Relaxed structures: Cu2ZnSiTe4

In Cu2ZnSiTe4, one Zn atom in 4 was replaced by Ni or Ge. All runs used one cell of 32 atoms, in which the atoms and the lattice relaxed.

Ni substituting for Zn in Cu2ZnSiTe4 (I-42m), 1 in 4, spin-polarized, relaxed in r2SCAN:
{"group": "I-4m2", "cell": {"a": 8.433, "c": 23.639}, "sites": [["Cu", "16j", 0.2455, 0.2492, 0.8765], ["Ni", "2a", 0, 0, 0], ["Si", "4e", 0, 0, 0.2512], ["Si", "4f", 0, 0.5, 0.5009], ["Te", "8i", 0, 0.241, 0.1853], ["Te", "8i", 0, 0.2443, 0.6839], ["Te", "8i", 0, 0.2479, 0.9392], ["Te", "8i", 0, 0.2586, 0.4351], ["Zn", "2b", 0, 0, 0.5], ["Zn", "2c", 0, 0.5, 0.25], ["Zn", "2d", 0, 0.5, 0.75]]}

Ni substituting for Zn in Cu2ZnSiTe4 (I-42m), 1 in 4, spin-polarized, relaxed in PBEsol (doubtful):
{"group": "I-4m2", "cell": {"a": 8.343, "c": 23.516}, "sites": [["Cu", "16j", 0.2454, 0.2488, 0.8765], ["Ni", "2a", 0, 0, 0], ["Si", "4e", 0, 0, 0.2514], ["Si", "4f", 0, 0.5, 0.5018], ["Te", "8i", 0, 0.241, 0.9388], ["Te", "8i", 0, 0.2426, 0.1847], ["Te", "8i", 0, 0.2462, 0.683], ["Te", "8i", 0, 0.2577, 0.4349], ["Zn", "2b", 0, 0, 0.5], ["Zn", "2c", 0, 0.5, 0.25], ["Zn", "2d", 0, 0.5, 0.75]]}

Ni substituting for Zn in Cu2ZnSiTe4 (I-42m), 1 in 4, spin-polarized, relaxed in r2SCAN+rVV10:
{"group": "I-4m2", "cell": {"a": 8.392, "c": 23.507}, "sites": [["Cu", "16j", 0.2454, 0.2492, 0.8765], ["Ni", "2a", 0, 0, 0], ["Si", "4e", 0, 0, 0.2512], ["Si", "4f", 0, 0.5, 0.501], ["Te", "8i", 0, 0.2414, 0.1851], ["Te", "8i", 0, 0.2449, 0.6837], ["Te", "8i", 0, 0.2471, 0.9391], ["Te", "8i", 0, 0.2582, 0.435], ["Zn", "2b", 0, 0, 0.5], ["Zn", "2c", 0, 0.5, 0.25], ["Zn", "2d", 0, 0.5, 0.75]]}

Ge substituting for Zn in Cu2ZnSiTe4 (I-42m), 1 in 4, relaxed in r2SCAN:
{"group": "I-4m2", "cell": {"a": 8.545, "c": 23.724}, "sites": [["Cu", "16j", 0.2445, 0.2487, 0.3738], ["Ge", "2a", 0, 0, 0], ["Si", "4e", 0, 0, 0.2483], ["Si", "4f", 0, 0.5, 0.5018], ["Te", "8i", 0, 0.2388, 0.6865], ["Te", "8i", 0, 0.243, 0.1846], ["Te", "8i", 0, 0.2593, 0.4362], ["Te", "8i", 0, 0.2725, 0.9297], ["Zn", "2b", 0, 0, 0.5], ["Zn", "2c", 0, 0.5, 0.25], ["Zn", "2d", 0, 0.5, 0.75]]}

Ge substituting for Zn in Cu2ZnSiTe4 (I-42m), 1 in 4, relaxed in PBEsol:
{"group": "I-4m2", "cell": {"a": 8.491, "c": 23.452}, "sites": [["Cu", "16j", 0.2453, 0.2492, 0.3739], ["Ge", "2a", 0, 0, 0], ["Si", "4e", 0, 0, 0.2487], ["Si", "4f", 0, 0.5, 0.501], ["Te", "8i", 0, 0.2409, 0.6856], ["Te", "8i", 0, 0.2439, 0.1842], ["Te", "8i", 0, 0.2571, 0.4352], ["Te", "8i", 0, 0.2702, 0.9296], ["Zn", "2b", 0, 0, 0.5], ["Zn", "2c", 0, 0.5, 0.25], ["Zn", "2d", 0, 0.5, 0.75]]}

Ge substituting for Zn in Cu2ZnSiTe4 (I-42m), 1 in 4, relaxed in r2SCAN+rVV10:
{"group": "I-4m2", "cell": {"a": 8.502, "c": 23.598}, "sites": [["Cu", "16j", 0.2444, 0.2487, 0.3738], ["Ge", "2a", 0, 0, 0], ["Si", "4e", 0, 0, 0.2483], ["Si", "4f", 0, 0.5, 0.5018], ["Te", "8i", 0, 0.2393, 0.6864], ["Te", "8i", 0, 0.2435, 0.1845], ["Te", "8i", 0, 0.2587, 0.4361], ["Te", "8i", 0, 0.2721, 0.9295], ["Zn", "2b", 0, 0, 0.5], ["Zn", "2c", 0, 0.5, 0.25], ["Zn", "2d", 0, 0.5, 0.75]]}
